Relaxed structures: LaFeSi

The outermost plane of La on both faces of a (100) film of LaFeSi was replaced by Li, Y or Ce. The film has 12 atoms in its cell. They relaxed, at the in-plane lattice that an earlier step gave it.

A (100) film of LaFeSi, about 8 Å thick (on the ordered crystal's own axes), relaxed in PBEsol:
12
Lattice="4.0459 0 0 0 7.0225 0 0 0 19.0688" pbc="T T F"
La 0 1.754 6.257
Si 0 5.914 6.454
Fe 2.023 6.973 6.741
La 2.023 4.748 8.349
Fe 0 0.064 8.539
Si 2.023 1.187 8.625
Si 0 5.836 10.444
Fe 2.023 6.959 10.53
La 0 2.275 10.719
Fe 0 0.05 12.328
Si 2.023 1.108 12.615
La 2.023 5.268 12.812

A (100) film of LaFeSi, about 8 Å thick (on the ordered crystal's own axes), with Li for the outermost La, spin-polarized, relaxed in PBEsol:
12
Lattice="4.0459 0 0 0 7.0225 0 0 0 19.5554" pbc="T T F"
Si 0 6.332 6.863
Li 0 1.842 7.053
Fe 2.023 0.019 7.599
La 2.023 4.546 8.313
Fe 0 0.222 9.043
Si 2.023 1.613 9.161
Si 0 5.41 10.394
Fe 2.023 6.801 10.513
La 0 2.477 11.242
Fe 0 7.004 11.956
Li 2.023 5.18 12.502
Si 2.023 0.691 12.692

A (100) film of LaFeSi, about 8 Å thick (on the ordered crystal's own axes), with Y for the outermost La, spin-polarized, relaxed in PBEsol:
12
Lattice="4.0459 0 0 0 7.0225 0 0 0 19.5554" pbc="T T F"
Si 0 6.012 6.848
Y 0 1.8 6.855
Fe 2.023 6.94 7.463
La 2.023 4.584 8.467
Fe 0 0.138 9.024
Si 2.023 1.56 8.985
Fe 2.023 6.885 10.532
Si 0 5.462 10.571
La 0 2.439 11.089
Fe 0 0.083 12.092
Si 2.023 1.011 12.707
Y 2.023 5.222 12.7

A (100) film of LaFeSi, about 8 Å thick (on the ordered crystal's own axes), with Ce for the outermost La, relaxed in PBEsol:
12
Lattice="4.0459 0 0 0 7.0225 0 0 0 19.5554" pbc="T T F"
Ce 0 1.662 6.69
Si 0 5.916 6.696
Fe 2.023 0.048 6.98
La 2.023 4.738 8.591
Fe 0 0.099 8.76
Si 2.023 1.234 8.917
Si 0 5.789 10.638
Fe 2.023 6.924 10.795
La 0 2.284 10.964
Fe 0 6.975 12.575
Si 2.023 1.106 12.859
Ce 2.023 5.36 12.865
